Relaxed structures: BaCdP2O7

In BaCdP2O7, one Ba atom in 4 was replaced by Ca, Cs or Lu. All runs used one cell of 44 atoms, in which the atoms and the lattice relaxed.

BaCdP2O7 (P-1), relaxed in r2SCAN:
{"group": "P-1", "cell": {"a": 5.668, "b": 7.048, "c": 7.654, "alpha": 78.61, "beta": 89.62, "gamma": 86.55}, "sites": [["Ba", "2i", 0.2352, 0.2356, 0.4366], ["Cd", "2i", 0.2116, 0.3473, 0.9008], ["O", "2i", 0.0658, 0.6081, 0.314], ["O", "2i", 0.0894, 0.6889, 0.8921], ["O", "2i", 0.2308, 0.0314, 0.7904], ["O", "2i", 0.2675, 0.8736, 0.1068], ["O", "2i", 0.2739, 0.8584, 0.4371], ["O", "2i", 0.4755, 0.26, 0.1184], ["O", "2i", 0.4914, 0.3973, 0.6907], ["P", "2i", 0.2797, 0.8337, 0.9051], ["P", "2i", 0.2811, 0.7316, 0.299]]}

Cs substituting for Ba in BaCdP2O7 (P-1), 1 in 4, spin-polarized, relaxed in r2SCAN:
44
Lattice="-5.2566 7.1752 0.0129 -6.0623 -7.1765 -0.0441 -0.3565 -5.5779 7.6161" pbc="T T T"
O -6.502 -4.54 0.645
P -7.156 1.321 0.646
P -7.533 -5.681 0.653
O -8.345 2.279 0.712
Cd -7.002 -2.2 0.771
O -9.946 -0.843 0.769
O -4.146 -0.666 0.826
O -2.885 2.046 0.837
O -5.884 2.187 0.797
Cd -6.711 4.383 0.75
O -7.189 0.128 1.564
O -7.257 -6.75 1.675
O -8.682 -2.478 2.244
P -9.932 -1.597 2.205
O -2.91 -2.251 2.341
P -4.149 -1.369 2.282
O -5.149 4.738 2.307
O -5.467 -2.129 2.383
Cs -4.656 -4.859 3.198
O -4.659 -7.748 3.295
O -4.083 -0.263 3.312
Ba -4.185 2.362 3.359
Ba -7.441 -7.965 4.21
O -7.625 -5.272 4.336
Ba -7.177 -0.79 4.256
O -6.922 1.899 4.429
O -6.508 -10.436 5.215
P -7.57 -4.151 5.338
O -8.822 -3.276 5.257
O -6.345 -3.242 5.262
O -2.926 -3.219 5.305
P -1.707 -4.126 5.394
O -10.434 -5.878 5.96
O -4.607 -5.636 6.071
O -8.829 -7.636 6.707
Cd -4.652 -3.386 6.712
Cd -5.042 -10.081 6.848
O -5.646 -7.836 6.829
O -3.158 -7.62 6.756
O -7.508 -4.887 6.781
O -5.248 -0.946 6.829
P -4.463 -6.841 6.946
O -1.7 -4.794 6.873
P -4.162 0.133 6.939

Cs substituting for Ba in BaCdP2O7 (P-1), 1 in 4, spin-polarized, relaxed in PBEsol:
44
Lattice="-5.2228 7.1364 0.0151 -6.0503 -7.1573 -0.051 -0.3616 -5.5507 7.5883" pbc="T T T"
O -6.488 -4.526 0.642
P -7.528 -5.675 0.664
P -7.141 1.304 0.653
O -8.354 2.241 0.728
Cd -6.651 4.382 0.736
Cd -6.971 -2.21 0.759
O -9.886 -0.847 0.755
O -4.117 -0.655 0.815
O -5.875 2.198 0.8
O -2.897 2.046 0.855
O -7.145 0.107 1.578
O -7.237 -6.745 1.687
P -9.878 -1.598 2.196
O -8.622 -2.485 2.255
O -2.878 -2.258 2.335
P -4.12 -1.364 2.275
O -5.113 4.71 2.314
O -5.448 -2.122 2.385
Cs -4.662 -4.831 3.19
O -4.643 -7.7 3.287
O -4.042 -0.253 3.31
Ba -4.161 2.351 3.368
Ba -7.425 -7.944 4.167
Ba -7.159 -0.806 4.221
O -7.609 -5.271 4.304
O -6.901 1.858 4.404
O -6.51 -10.401 5.175
O -8.811 -3.263 5.227
O -6.325 -3.226 5.234
P -7.552 -4.146 5.314
O -2.944 -3.205 5.271
P -1.723 -4.124 5.372
O -10.397 -5.854 5.914
O -4.61 -5.607 6.026
O -8.768 -7.626 6.657
O -3.121 -7.58 6.704
Cd -4.644 -3.367 6.698
Cd -5.059 -10.085 6.818
O -5.621 -7.83 6.796
O -7.489 -4.889 6.758
O -5.21 -0.963 6.797
P -4.443 -6.817 6.907
O -1.718 -4.79 6.855
P -4.121 0.132 6.895

Lu substituting for Ba in BaCdP2O7 (P-1), 1 in 4, relaxed in r2SCAN:
44
Lattice="-5.2443 6.8842 0.0428 -6.3256 -7.0888 0.127 -0.6046 -5.5016 7.3539" pbc="T T T"
P -1.589 1.283 0.745
O -4.29 -0.989 0.83
O -10.061 -0.824 0.838
Cd -6.531 4.679 0.785
Cd -7.132 -2.459 0.877
P -7.307 1.189 0.94
O -2.912 2.02 0.927
O -6.711 -4.853 1.021
O -6.206 2.27 0.954
O -8.676 1.805 1.322
O -1.453 0.01 1.529
O -6.959 -0.042 1.724
P -4.14 -1.684 2.274
O -5.25 -2.765 2.434
O -2.806 -2.412 2.367
P -9.992 -1.348 2.352
O -8.711 -2.135 2.544
O -11.213 -2.235 2.587
O -4.812 -6.939 3.139
Lu -4.418 -4.769 3.238
Ba -4.381 2.24 3.217
O -4.295 -0.555 3.261
O -2.375 -5.219 4.079
Ba -7.711 -7.803 4.293
O -8.166 -5.288 4.307
Ba -6.988 -0.924 4.282
O -1.026 -3.259 4.95
O -3.612 -3.345 4.954
P -2.276 -4.088 5.116
O -6.748 -3.394 5.151
P -8.061 -4.16 5.299
O -9.298 -3.276 5.252
O -4.676 1.192 5.69
O -5.042 -5.674 5.818
O -3.41 -7.535 6.433
O -5.934 -7.975 6.457
O -9.262 -7.65 6.549
P -4.8 -6.947 6.619
O -2.21 -4.761 6.552
O -5.41 -1.044 6.646
P -10.637 -7.038 6.735
Cd -5.107 -3.455 6.704
Cd -5.636 -10.345 6.782
O -8.041 -4.835 6.778

Lu substituting for Ba in BaCdP2O7 (P-1), 1 in 4, relaxed in PBEsol:
44
Lattice="-5.2033 6.8531 0.0446 -6.3268 -7.0952 0.1105 -0.612 -5.4837 7.3094" pbc="T T T"
P -1.583 1.288 0.75
O -4.275 -0.977 0.801
O -10.02 -0.85 0.823
Cd -6.484 4.66 0.776
Cd -7.103 -2.457 0.862
P -7.287 1.162 0.946
O -2.919 2.016 0.934
O -6.71 -4.83 0.997
O -6.176 2.246 0.963
O -8.664 1.78 1.329
O -1.425 0.014 1.545
O -6.937 -0.083 1.725
P -4.126 -1.682 2.253
P -9.949 -1.386 2.341
O -5.235 -2.776 2.41
O -2.777 -2.397 2.353
O -8.655 -2.169 2.536
O -11.172 -2.285 2.572
O -4.822 -6.943 3.131
O -4.294 -0.546 3.244
Ba -4.348 2.228 3.208
Lu -4.439 -4.784 3.258
O -2.384 -5.225 4.04
Ba -7.709 -7.818 4.243
Ba -6.948 -0.942 4.248
O -8.154 -5.316 4.256
O -3.622 -3.335 4.915
O -1.021 -3.249 4.906
P -2.278 -4.082 5.076
O -6.731 -3.405 5.093
O -9.298 -3.295 5.2
P -8.049 -4.179 5.251
O -4.642 1.19 5.642
O -5.023 -5.662 5.726
O -5.945 -7.962 6.391
O -3.398 -7.542 6.365
O -9.223 -7.675 6.488
P -4.792 -6.94 6.546
O -2.21 -4.764 6.516
O -5.387 -1.057 6.594
Cd -5.646 -10.328 6.737
P -10.605 -7.054 6.674
O -8.024 -4.856 6.735
Cd -5.108 -3.461 6.666
